Relaxed structures: In4N2PAs

In In4N2PAs, a fraction x of the In atoms was replaced by Al. Every composition used one cell of 8 atoms with 4 of these sites, and the atoms and the lattice relaxed.

In4N2PAs (Cm), relaxed in r2SCAN (our DFT code):
{"group": "Cm", "cell": {"a": 13.133, "b": 3.855, "c": 6.712, "beta": 99.64}, "sites": [["As", "2a", 0.4948, 0, 0.4979], ["In", "2a", 0.0818, 0.5, 0.1882], ["In", "2a", 0.0847, 0, 0.702], ["In", "2a", 0.2923, 0, 0.4304], ["In", "2a", 0.2986, 0.5, 0.9328], ["N", "2a", 0.2493, 0.5, 0.2473], ["N", "2a", 0.2518, 0, 0.7525], ["P", "2a", 0.4966, 0.5, 0.999]]}

In4N2PAs (Cm), relaxed in PBEsol (our DFT code):
{"group": "Cm", "cell": {"a": 13.146, "b": 3.829, "c": 6.666, "beta": 99.57}, "sites": [["As", "2a", 0.494, 0, 0.4976], ["In", "2a", 0.0828, 0.5, 0.188], ["In", "2a", 0.0858, 0, 0.7026], ["In", "2a", 0.2915, 0, 0.4302], ["In", "2a", 0.2983, 0.5, 0.9327], ["N", "2a", 0.2496, 0.5, 0.2473], ["N", "2a", 0.2522, 0, 0.7527], ["P", "2a", 0.4959, 0.5, 0.9988]]}

In4N2PAs (Cm), relaxed in optPBE-vdW (VASP):
{"group": "Cm", "cell": {"a": 13.355, "b": 3.908, "c": 6.809, "beta": 99.59}, "sites": [["As", "2a", 0.4947, 0, 0.498], ["In", "2a", 0.082, 0.5, 0.1877], ["In", "2a", 0.0853, 0, 0.7029], ["In", "2a", 0.2918, 0, 0.43], ["In", "2a", 0.2988, 0.5, 0.9327], ["N", "2a", 0.2489, 0.5, 0.2468], ["N", "2a", 0.2517, 0, 0.7527], ["P", "2a", 0.4967, 0.5, 0.9991]]}

In4N2PAs (Cm), relaxed in HSE06 (our DFT code):
{"group": "Cm", "cell": {"a": 13.104, "b": 3.847, "c": 6.702, "beta": 99.65}, "sites": [["As", "2a", 0.495, 0, 0.4978], ["In", "2a", 0.0817, 0.5, 0.1882], ["In", "2a", 0.0845, 0, 0.7021], ["In", "2a", 0.2926, 0, 0.4305], ["In", "2a", 0.2988, 0.5, 0.9328], ["N", "2a", 0.2491, 0.5, 0.2473], ["N", "2a", 0.2515, 0, 0.7525], ["P", "2a", 0.4966, 0.5, 0.9989]]}

AlIn3N2PAs (Cm), relaxed in r2SCAN (our DFT code):
{"group": "Cm", "cell": {"a": 12.679, "b": 3.772, "c": 6.623, "beta": 99.98}, "sites": [["Al", "2a", 0.4133, 0, 0.8125], ["As", "2a", 0.0033, 0.5, 0.5245], ["In", "2a", 0.1987, 0, 0.0641], ["In", "2a", 0.2118, 0.5, 0.5718], ["In", "2a", 0.4196, 0.5, 0.2956], ["N", "2a", 0.2459, 0.5, 0.2466], ["N", "2a", 0.2639, 0, 0.7578], ["P", "2a", 0.4935, 0.5, 0.9769]]}

AlIn3N2PAs (Cm), relaxed in PBEsol (our DFT code):
{"group": "Cm", "cell": {"a": 12.683, "b": 3.747, "c": 6.601, "beta": 99.87}, "sites": [["Al", "2a", 0.0876, 0.5, 0.1869], ["As", "2a", 0.4961, 0, 0.4744], ["In", "2a", 0.0808, 0, 0.7058], ["In", "2a", 0.2878, 0, 0.4284], ["In", "2a", 0.3009, 0.5, 0.9357], ["N", "2a", 0.2372, 0.5, 0.2421], ["N", "2a", 0.254, 0, 0.7532], ["P", "2a", 0.0055, 0, 0.0235]]}

AlIn3N2PAs (Cm), relaxed in HSE06 (our DFT code):
{"group": "Cm", "cell": {"a": 12.661, "b": 3.773, "c": 6.598, "beta": 100.09}, "sites": [["Al", "2a", 0.0869, 0.5, 0.1873], ["As", "2a", 0.4966, 0, 0.4757], ["In", "2a", 0.0803, 0, 0.7038], ["In", "2a", 0.2882, 0, 0.4285], ["In", "2a", 0.3012, 0.5, 0.9357], ["N", "2a", 0.2365, 0.5, 0.2425], ["N", "2a", 0.2538, 0, 0.7536], ["P", "2a", 0.0064, 0, 0.023]]}

Al2In2N2PAs (Cm), relaxed in r2SCAN (our DFT code):
{"group": "Cm", "cell": {"a": 12.474, "b": 3.632, "c": 6.427, "beta": 98.94}, "sites": [["Al", "2a", 0.0874, 0, 0.6878], ["Al", "2a", 0.2903, 0, 0.4344], ["As", "2a", 0.4876, 0, 0.5209], ["In", "2a", 0.0829, 0.5, 0.2074], ["In", "2a", 0.2983, 0.5, 0.9236], ["N", "2a", 0.2393, 0, 0.7136], ["N", "2a", 0.2596, 0.5, 0.2824], ["P", "2a", 0.0047, 0, 0.98]]}

Al2In2N2PAs (Cm), relaxed in PBEsol (our DFT code):
{"group": "Cm", "cell": {"a": 12.517, "b": 3.615, "c": 6.371, "beta": 98.95}, "sites": [["Al", "2a", 0.0893, 0, 0.688], ["Al", "2a", 0.289, 0, 0.4309], ["As", "2a", 0.4861, 0, 0.5243], ["In", "2a", 0.0832, 0.5, 0.2097], ["In", "2a", 0.2981, 0.5, 0.9242], ["N", "2a", 0.2406, 0, 0.7136], ["N", "2a", 0.2596, 0.5, 0.2795], ["P", "2a", 0.004, 0, 0.9799]]}

Al2In2N2PAs (Cm), relaxed in optPBE-vdW (VASP):
{"group": "Cm", "cell": {"a": 12.638, "b": 3.666, "c": 6.521, "beta": 98.81}, "sites": [["Al", "2a", 0.0878, 0, 0.6876], ["Al", "2a", 0.2896, 0, 0.4344], ["As", "2a", 0.4869, 0, 0.5218], ["In", "2a", 0.0829, 0.5, 0.2084], ["In", "2a", 0.2986, 0.5, 0.9228], ["N", "2a", 0.2386, 0, 0.7105], ["N", "2a", 0.2598, 0.5, 0.2857], ["P", "2a", 0.0057, 0, 0.9788]]}

Al2In2N2PAs (Cm), relaxed in HSE06 (our DFT code):
{"group": "Cm", "cell": {"a": 12.458, "b": 3.636, "c": 6.397, "beta": 99.03}, "sites": [["Al", "2a", 0.0876, 0, 0.688], ["Al", "2a", 0.29, 0, 0.4337], ["As", "2a", 0.4876, 0, 0.5218], ["In", "2a", 0.0826, 0.5, 0.2074], ["In", "2a", 0.2987, 0.5, 0.9236], ["N", "2a", 0.2397, 0, 0.7156], ["N", "2a", 0.2592, 0.5, 0.2792], ["P", "2a", 0.0046, 0, 0.9807]]}

Al3InN2PAs (Cm), relaxed in r2SCAN (our DFT code):
{"group": "Cm", "cell": {"a": 12.337, "b": 3.532, "c": 6.188, "beta": 99.48}, "sites": [["Al", "2a", 0.0917, 0, 0.704], ["Al", "2a", 0.293, 0.5, 0.9323], ["Al", "2a", 0.2948, 0, 0.4266], ["As", "2a", 0.4942, 0, 0.5198], ["In", "2a", 0.0816, 0.5, 0.1899], ["N", "2a", 0.2468, 0, 0.7564], ["N", "2a", 0.2624, 0.5, 0.2513], ["P", "2a", 0.4853, 0.5, 0.9698]]}

Al3InN2PAs (Cm), relaxed in PBEsol (our DFT code):
{"group": "Cm", "cell": {"a": 12.461, "b": 3.501, "c": 6.077, "beta": 99.48}, "sites": [["Al", "2a", 0.0949, 0, 0.7031], ["Al", "2a", 0.2923, 0.5, 0.933], ["Al", "2a", 0.2923, 0, 0.4297], ["As", "2a", 0.4918, 0, 0.5215], ["In", "2a", 0.0837, 0.5, 0.1899], ["N", "2a", 0.2486, 0, 0.7539], ["N", "2a", 0.2629, 0.5, 0.2528], ["P", "2a", 0.4835, 0.5, 0.9662]]}

Al3InN2PAs (Cm), relaxed in HSE06 (our DFT code):
{"group": "Cm", "cell": {"a": 12.316, "b": 3.534, "c": 6.173, "beta": 99.51}, "sites": [["Al", "2a", 0.0918, 0, 0.7038], ["Al", "2a", 0.2931, 0.5, 0.9326], ["Al", "2a", 0.2947, 0, 0.4273], ["As", "2a", 0.4944, 0, 0.5197], ["In", "2a", 0.0815, 0.5, 0.1892], ["N", "2a", 0.247, 0, 0.7561], ["N", "2a", 0.2619, 0.5, 0.2514], ["P", "2a", 0.4856, 0.5, 0.9699]]}

Al4N2PAs (Cm), relaxed in r2SCAN (our DFT code):
{"group": "Cm", "cell": {"a": 11.886, "b": 3.49, "c": 6.062, "beta": 99.72}, "sites": [["Al", "2a", 0.086, 0.5, 0.1888], ["Al", "2a", 0.0883, 0, 0.7033], ["Al", "2a", 0.2903, 0, 0.4297], ["Al", "2a", 0.2958, 0.5, 0.9319], ["As", "2a", 0.4953, 0, 0.4978], ["N", "2a", 0.2478, 0.5, 0.2469], ["N", "2a", 0.2499, 0, 0.7526], ["P", "2a", 0.4968, 0.5, 0.9991]]}

Al4N2PAs (Cm), relaxed in PBEsol (our DFT code):
{"group": "Cm", "cell": {"a": 11.961, "b": 3.455, "c": 6.036, "beta": 99.46}, "sites": [["Al", "2a", 0.0876, 0.5, 0.1886], ["Al", "2a", 0.0903, 0, 0.7056], ["Al", "2a", 0.2886, 0, 0.4292], ["Al", "2a", 0.2949, 0.5, 0.9314], ["As", "2a", 0.4937, 0, 0.4965], ["N", "2a", 0.2486, 0.5, 0.2472], ["N", "2a", 0.251, 0, 0.7529], ["P", "2a", 0.4953, 0.5, 0.9986]]}

Al4N2PAs (Cm), relaxed in optPBE-vdW (VASP):
{"group": "Cm", "cell": {"a": 12.006, "b": 3.513, "c": 6.131, "beta": 99.61}, "sites": [["Al", "2a", 0.0861, 0.5, 0.1881], ["Al", "2a", 0.0889, 0, 0.7051], ["Al", "2a", 0.2894, 0, 0.4292], ["Al", "2a", 0.2959, 0.5, 0.9317], ["As", "2a", 0.4952, 0, 0.4973], ["N", "2a", 0.2476, 0.5, 0.2465], ["N", "2a", 0.2501, 0, 0.7532], ["P", "2a", 0.4968, 0.5, 0.9989]]}

Al4N2PAs (Cm), relaxed in HSE06 (our DFT code):
{"group": "Cm", "cell": {"a": 11.879, "b": 3.488, "c": 6.049, "beta": 99.74}, "sites": [["Al", "2a", 0.0861, 0.5, 0.1886], ["Al", "2a", 0.0885, 0, 0.7033], ["Al", "2a", 0.29, 0, 0.4298], ["Al", "2a", 0.2957, 0.5, 0.9319], ["As", "2a", 0.4952, 0, 0.4979], ["N", "2a", 0.2478, 0.5, 0.2468], ["N", "2a", 0.25, 0, 0.7526], ["P", "2a", 0.4967, 0.5, 0.9991]]}
